Relaxed structures: TlSbTi2O6

In TlSbTi2O6, every Ti atom was replaced by Zr, Sn or Hf. Each began in the structure of TlSbTi2O6, and the atoms and the lattice relaxed within its symmetry.

TlSbZr2O6 (Amm2), held on the lattice of TlSbTi2O6, relaxed in PBEsol (VASP):
{"group": "Amm2", "cell": {"a": 7.666, "b": 5.601, "c": 5.848}, "sites": [["O", "2a", 0, 0, 0.5983], ["O", "2b", 0.5, 0, 0.5603], ["O", "8f", 0.2818, 0.2259, 0.7879], ["Sb", "2b", 0.5, 0, 0.9101], ["Tl", "2a", 0, 0, 0.0121], ["Zr", "4c", 0.2433, 0, 0.4909]]}
